Crystal record: Eu2Pt5Pd2In16 (Cmmm)

The starting structure is that of Dy2Pt7In16 (Cmmm), with Dy replaced by Eu, and the Pt on one of its sites replaced by Pd.

VASP relaxed the atoms and the lattice in PBE+U, with PBE PAW potentials (Pd, In_d, Eu, Pt), a 520 eV cutoff, Gaussian smearing of 0.1 eV, U = 6 eV on Eu f and 3×3×6 k-points along the computed cell's own vectors. The spins are collinear and spin–orbit coupling is left out, so no moment has an orbital part. An atom's moment is the part within a sphere round it, so the atoms' moments needn't add up to the cell's. In a test, a search of spin orders like the one below ended with antiparallel spins for three in four known antiferromagnets, and with parallel ones for seven in eight ferromagnets.

Computing times, on virtual CPUs of a shared Intel Xeon server
Method | k-points | Work | Runs | Total CPU time
PBE+U (VASP) | 3×3×6 | 1 cell of 25 atoms, relaxed | 4 | 29 h
A total includes any relaxation, mostly from another method's geometry, and further runs for band edges, spin states, other properties or references, whose cells and meshes can differ.

The PBE+U formation energy is against the pure elements, each relaxed by the same method, and has no fitted corrections. In a test on known compounds, such values lay typically 0.05 eV per atom from measured enthalpies, and over 0.18 in one case of ten. It doesn't show whether the crystal is stable against other compounds.

The crystal is orthorhombic, Cmmm (No. 65), with a = 12.301 Å, b = 20.530 Å, c = 4.546 Å. These and the sites are of the conventional cell, and the computed one has 25 atoms.

Element | Site | Position | Spin moment in PBE+U (μB)
Pd | 4j | 0, 0.2750, 1/2 | 0.00
In | 4g | 0.3682, 0, 0 | 0.00
In | 8q | 0.3712, 0.1139, 1/2 | 0.00
In | 8p | 0.1322, 0.2753, 0 | 0.00
In | 8q | 0.1268, 0.1642, 1/2 | 0.00
In | 4i | 0, 0.0787, 0 | 0.01
Eu | 4h | 0.1675, 0, 1/2 | 6.73
Pt | 2c | 0, 1/2, 1/2 | 0.00
Pt | 8p | 0.2294, 0.1135, 0 | 0.00

Property | Method and value
Net spin moment of the 25-atom cell | PBE+U gives 14.40 μB
Formation energy | PBE+U gives −0.473 eV/atom
Volume | PBE+U gives 22.96 Å³ per atom

In PBE+U the state given has parallel spins, and no gap or one of under 0.1 eV. Its spins started with sizes of 7 μB on Eu. The crystal was first relaxed from a start with parallel spins, and one other pattern of signs was then tried at that geometry. The first state is the one given. The other had antiparallel spins that cancel, and lay 6 meV per atom of Eu above it. So small a difference leaves the true order open. The relaxation kept the symmetry of the atoms and their starting spins. Any distortions of under 0.02 Å were then averaged out.